Relaxed structures: TaMoC2

In TaMoC2, one C atom in 18 was replaced by B or Ge. All runs used one cell of 36 atoms, in which the atoms and the lattice relaxed.

TaMoC2 (P-3m1), relaxed in r2SCAN+SOC:
{"group": "P-3m1", "cell": {"a": 3.015, "c": 5.629}, "sites": [["C", "2d", "1/3", "2/3", 0.2551], ["Mo", "1b", 0, 0, 0.5], ["Ta", "1a", 0, 0, 0]]}

TaMoC2 (P-3m1), relaxed in HSE06:
{"group": "P-3m1", "cell": {"a": 2.99, "c": 5.634}, "sites": [["C", "2d", "1/3", "2/3", 0.7432], ["Mo", "1b", 0, 0, 0.5], ["Ta", "1a", 0, 0, 0]]}

B substituting for C in TaMoC2 (P-3m1), 1 in 18, relaxed in r2SCAN:
{"group": "R3m", "cell": {"a": 9.089, "c": 16.853}, "sites": [["B", "3a", 0, 0, 0.6431], ["C", "3a", 0, 0, 0.3064], ["C", "3a", 0, 0, 0.9732], ["C", "9b", 0.22, 0.11, 0.1376], ["C", "9b", 0.2219, 0.111, 0.8026], ["C", "9b", 0.222, 0.4441, 0.1381], ["C", "18c", 0.0007, 0.3335, 0.9739], ["Mo", "9b", 0.1065, 0.5533, 0.3893], ["Mo", "9b", 0.1072, 0.2145, 0.389], ["Mo", "9b", 0.1104, 0.2209, 0.0554], ["Ta", "9b", 0.1066, 0.5533, 0.2218], ["Ta", "9b", 0.1105, 0.5552, 0.889], ["Ta", "9b", 0.1108, 0.2215, 0.8884]]}

B substituting for C in TaMoC2 (P-3m1), 1 in 18, relaxed in PBEsol:
{"group": "R3m", "cell": {"a": 8.949, "c": 17.023}, "sites": [["B", "3a", 0, 0, 0.9761], ["C", "3a", 0, 0, 0.3074], ["C", "3a", 0, 0, 0.6408], ["C", "9b", 0.2204, 0.1102, 0.4706], ["C", "9b", 0.2216, 0.1108, 0.1359], ["C", "9b", 0.222, 0.4439, 0.4704], ["C", "18c", 0.0001, 0.3335, 0.641], ["Mo", "9b", 0.1054, 0.5527, 0.7231], ["Mo", "9b", 0.1094, 0.2188, 0.7221], ["Mo", "9b", 0.1099, 0.5549, 0.0555], ["Ta", "9b", 0.1069, 0.5535, 0.5545], ["Ta", "9b", 0.1106, 0.2212, 0.2222], ["Ta", "9b", 0.1108, 0.5554, 0.2223]]}

B substituting for C in TaMoC2 (P-3m1), 1 in 18, relaxed in r2SCAN+SOC:
{"group": "R3m", "cell": {"a": 9.086, "c": 16.854}, "sites": [["B", "3a", 0, 0, 0.6431], ["C", "3a", 0, 0, 0.3063], ["C", "3a", 0, 0, 0.9727], ["C", "9b", 0.2198, 0.1099, 0.1378], ["C", "9b", 0.2219, 0.1109, 0.8025], ["C", "9b", 0.2221, 0.4441, 0.1382], ["C", "18c", 0.0007, 0.3334, 0.9739], ["Mo", "9b", 0.1064, 0.2128, 0.3892], ["Mo", "9b", 0.1066, 0.5533, 0.3892], ["Mo", "9b", 0.109, 0.2181, 0.0554], ["Ta", "9b", 0.1062, 0.5531, 0.2219], ["Ta", "9b", 0.1098, 0.5549, 0.8892], ["Ta", "9b", 0.1109, 0.2219, 0.8882]]}

B substituting for C in TaMoC2 (P-3m1), 1 in 18, relaxed in HSE06:
{"group": "R3m", "cell": {"a": 9.02, "c": 16.857}, "sites": [["B", "3a", 0, 0, 0.6444], ["C", "3a", 0, 0, 0.3067], ["C", "3a", 0, 0, 0.9721], ["C", "9b", 0.2193, 0.1097, 0.1367], ["C", "9b", 0.222, 0.111, 0.8016], ["C", "9b", 0.2222, 0.4444, 0.1382], ["C", "18c", 0.0011, 0.3337, 0.9746], ["Mo", "9b", 0.1045, 0.209, 0.3897], ["Mo", "9b", 0.1059, 0.5529, 0.389], ["Mo", "9b", 0.107, 0.2141, 0.0552], ["Ta", "9b", 0.1055, 0.5527, 0.2222], ["Ta", "9b", 0.1096, 0.5548, 0.8895], ["Ta", "9b", 0.1108, 0.5554, 0.5542]]}

Ge substituting for C in TaMoC2 (P-3m1), 1 in 18, relaxed in r2SCAN:
{"group": "R3m", "cell": {"a": 9.173, "c": 17.001}, "sites": [["C", "3a", 0, 0, 0.3038], ["C", "3a", 0, 0, 0.6368], ["C", "9b", 0.2148, 0.1074, 0.4762], ["C", "9b", 0.2203, 0.1101, 0.1338], ["C", "9b", 0.2216, 0.1108, 0.8047], ["C", "18c", 0.0009, 0.3323, 0.3075], ["Ge", "3a", 0, 0, 0.9846], ["Mo", "9b", 0.0641, 0.5321, 0.722], ["Mo", "9b", 0.1026, 0.2052, 0.7223], ["Mo", "9b", 0.1071, 0.2141, 0.3899], ["Ta", "9b", 0.0962, 0.5481, 0.5506], ["Ta", "9b", 0.1054, 0.5527, 0.2248], ["Ta", "9b", 0.1073, 0.2146, 0.219]]}

Ge substituting for C in TaMoC2 (P-3m1), 1 in 18, relaxed in PBEsol:
{"group": "R3m", "cell": {"a": 9.036, "c": 17.119}, "sites": [["C", "3a", 0, 0, 0.3055], ["C", "3a", 0, 0, 0.639], ["C", "9b", 0.2152, 0.1076, 0.4749], ["C", "9b", 0.2191, 0.1095, 0.1332], ["C", "9b", 0.2221, 0.111, 0.8035], ["C", "18c", 0.0003, 0.3323, 0.3078], ["Ge", "3a", 0, 0, 0.9815], ["Mo", "9b", 0.071, 0.5355, 0.724], ["Mo", "9b", 0.1064, 0.2127, 0.7218], ["Mo", "9b", 0.1091, 0.2182, 0.3897], ["Ta", "9b", 0.0965, 0.5483, 0.5501], ["Ta", "9b", 0.1072, 0.5536, 0.2246], ["Ta", "9b", 0.1086, 0.2173, 0.2206]]}

Ge substituting for C in TaMoC2 (P-3m1), 1 in 18, relaxed in r2SCAN+SOC:
{"group": "R3m", "cell": {"a": 9.172, "c": 16.997}, "sites": [["C", "3a", 0, 0, 0.3038], ["C", "3a", 0, 0, 0.6367], ["C", "9b", 0.2148, 0.1074, 0.4762], ["C", "9b", 0.2203, 0.1102, 0.1339], ["C", "9b", 0.2214, 0.1107, 0.8048], ["C", "18c", 0.0009, 0.3324, 0.3075], ["Ge", "3a", 0, 0, 0.9846], ["Mo", "9b", 0.0641, 0.532, 0.722], ["Mo", "9b", 0.1026, 0.2052, 0.7223], ["Mo", "9b", 0.1071, 0.2142, 0.3898], ["Ta", "9b", 0.0962, 0.5481, 0.5506], ["Ta", "9b", 0.1055, 0.5527, 0.2248], ["Ta", "9b", 0.1073, 0.2146, 0.219]]}

Ge substituting for C in TaMoC2 (P-3m1), 1 in 18, relaxed in HSE06:
{"group": "R3m", "cell": {"a": 9.115, "c": 16.983}, "sites": [["C", "3a", 0, 0, 0.3038], ["C", "3a", 0, 0, 0.6371], ["C", "9b", 0.2143, 0.1071, 0.4754], ["C", "9b", 0.2202, 0.1101, 0.1334], ["C", "9b", 0.2209, 0.1105, 0.8044], ["C", "18c", 0.0006, 0.3325, 0.3081], ["Ge", "3a", 0, 0, 0.9862], ["Mo", "9b", 0.0619, 0.531, 0.7219], ["Mo", "9b", 0.1015, 0.203, 0.7225], ["Mo", "9b", 0.1065, 0.213, 0.3897], ["Ta", "9b", 0.0968, 0.5484, 0.5508], ["Ta", "9b", 0.106, 0.553, 0.2247], ["Ta", "9b", 0.1073, 0.2147, 0.2187]]}
